Relaxed structures: HfTiO4

Biaxial strain was applied to HfTiO4 in the (010) plane. Positive strain is tensile. Indices refer to the conventional cell of the ordered crystal (Pmn21). The atoms and the rest of the lattice relaxed, so that the only stress is the imposed one.

HfTiO4 (Pmn21), -1.2% biaxial strain in the (010) plane, relaxed in PBEsol (VASP):
{"group": "Pmn2_1", "cell": {"a": 3.836, "b": 6.293, "c": 9.113}, "sites": [["Hf", "2a", 0, 0.7485, 0.64], ["O", "2a", 0, 0.0078, 0.7563], ["O", "2a", 0, 0.2493, 0.0785], ["O", "2a", 0, 0.4865, 0.7529], ["O", "2a", 0, 0.7498, 0.4114], ["Ti", "2a", 0, 0.2485, 0.8609]]}

HfTiO4 (Pmn21), -2.4% biaxial strain in the (010) plane, relaxed in PBEsol (VASP):
{"group": "Pmn2_1", "cell": {"a": 3.789, "b": 6.324, "c": 9.002}, "sites": [["Hf", "2a", 0, 0.7477, 0.6411], ["O", "2a", 0, 0.2101, 0.0789], ["O", "2a", 0, 0.4767, 0.7385], ["O", "2a", 0, 0.7215, 0.4118], ["O", "2a", 0, 0.9994, 0.7697], ["Ti", "2a", 0, 0.2477, 0.86]]}

HfTiO4 (Pmn21), -3.6% biaxial strain in the (010) plane, relaxed in PBEsol (VASP):
{"group": "Pmn2_1", "cell": {"a": 3.743, "b": 6.385, "c": 8.891}, "sites": [["Hf", "2a", 0, 0.748, 0.6431], ["O", "2a", 0, 0.1995, 0.079], ["O", "2a", 0, 0.4755, 0.735], ["O", "2a", 0, 0.7132, 0.4122], ["O", "2a", 0, 0.9994, 0.7722], ["Ti", "2a", 0, 0.2481, 0.8585]]}

HfTiO4 (Pmn21), -3.6% biaxial strain in the (010) plane, other dimensions held, relaxed in PBEsol (VASP):
{"group": "Pmn2_1", "cell": {"a": 3.743, "b": 6.208, "c": 8.891}, "sites": [["Hf", "2a", 0, 0.719, 0.6419], ["O", "2a", 0, 0.216, 0.0824], ["O", "2a", 0, 0.426, 0.7138], ["O", "2a", 0, 0.7298, 0.409], ["O", "2a", 0, 0.9499, 0.7942], ["Ti", "2a", 0, 0.2192, 0.8588]]}
